Relaxed structures: SnGe3Se4

A uniaxial stress strained SnGe3Se4 along [100]. Positive strain is tensile. Indices refer to the conventional cell of the ordered crystal (Pm). The atoms and the rest of the lattice relaxed, so that the only stress is the imposed one.

SnGe3Se4 (Pm), -2% uniaxial strain along [100], relaxed in rev-vdW-DF2 (VASP):
{"group": "Pm", "cell": {"a": 4.348, "b": 3.99, "c": 11.229, "beta": 90.46}, "sites": [["Ge", "1a", 0.616, 0, 0.3762], ["Ge", "1b", 0.1099, 0.5, 0.1309], ["Ge", "1b", 0.3854, 0.5, 0.6207], ["Se", "1a", 0.5008, 0, 0.1479], ["Se", "1a", 0.9923, 0, 0.637], ["Se", "1b", 0.0062, 0.5, 0.3549], ["Se", "1b", 0.4739, 0.5, 0.8476], ["Sn", "1a", 0.9155, 0, 0.8849]]}

SnGe3Se4 (Pm), -1% uniaxial strain along [100], relaxed in rev-vdW-DF2 (VASP):
{"group": "Pm", "cell": {"a": 4.393, "b": 3.973, "c": 11.206, "beta": 90.39}, "sites": [["Ge", "1a", 0.6182, 0, 0.377], ["Ge", "1b", 0.1126, 0.5, 0.1302], ["Ge", "1b", 0.384, 0.5, 0.6201], ["Se", "1a", 0.4999, 0, 0.1484], ["Se", "1a", 0.9945, 0, 0.6371], ["Se", "1b", 0.0049, 0.5, 0.3545], ["Se", "1b", 0.4744, 0.5, 0.8475], ["Sn", "1a", 0.9114, 0, 0.8853]]}

SnGe3Se4 (Pm), +1% uniaxial strain along [100], relaxed in rev-vdW-DF2 (VASP):
{"group": "Pm", "cell": {"a": 4.481, "b": 3.941, "c": 11.158, "beta": 90.32}, "sites": [["Ge", "1a", 0.6247, 0, 0.3785], ["Ge", "1b", 0.1194, 0.5, 0.1285], ["Ge", "1b", 0.3789, 0.5, 0.6192], ["Se", "1a", 0.4994, 0, 0.1491], ["Se", "1a", 0.9965, 0, 0.6374], ["Se", "1b", 0.0042, 0.5, 0.3536], ["Se", "1b", 0.4743, 0.5, 0.8477], ["Sn", "1a", 0.9026, 0, 0.886]]}

SnGe3Se4 (Pm), +2% uniaxial strain along [100], relaxed in rev-vdW-DF2 (VASP) (doubtful):
{"group": "Pm", "cell": {"a": 4.526, "b": 3.926, "c": 11.138, "beta": 90.25}, "sites": [["Ge", "1a", 0.6265, 0, 0.379], ["Ge", "1b", 0.1219, 0.5, 0.1279], ["Ge", "1b", 0.3776, 0.5, 0.619], ["Se", "1a", 0.4985, 0, 0.1494], ["Se", "1a", 0.9985, 0, 0.6375], ["Se", "1b", 0.0028, 0.5, 0.3532], ["Se", "1b", 0.475, 0.5, 0.8478], ["Sn", "1a", 0.8991, 0, 0.8863]]}

SnGe3Se4 (Pm), +2% uniaxial strain along [100], other dimensions held, relaxed in rev-vdW-DF2 (VASP):
{"group": "Pm", "cell": {"a": 4.526, "b": 3.957, "c": 11.183, "beta": 90.36}, "sites": [["Ge", "1a", 0.6267, 0, 0.3775], ["Ge", "1b", 0.1215, 0.5, 0.1288], ["Ge", "1b", 0.3774, 0.5, 0.6202], ["Se", "1a", 0.4975, 0, 0.1493], ["Se", "1a", 0.9991, 0, 0.6378], ["Se", "1b", 0.0025, 0.5, 0.3531], ["Se", "1b", 0.4758, 0.5, 0.848], ["Sn", "1a", 0.8994, 0, 0.8852]]}
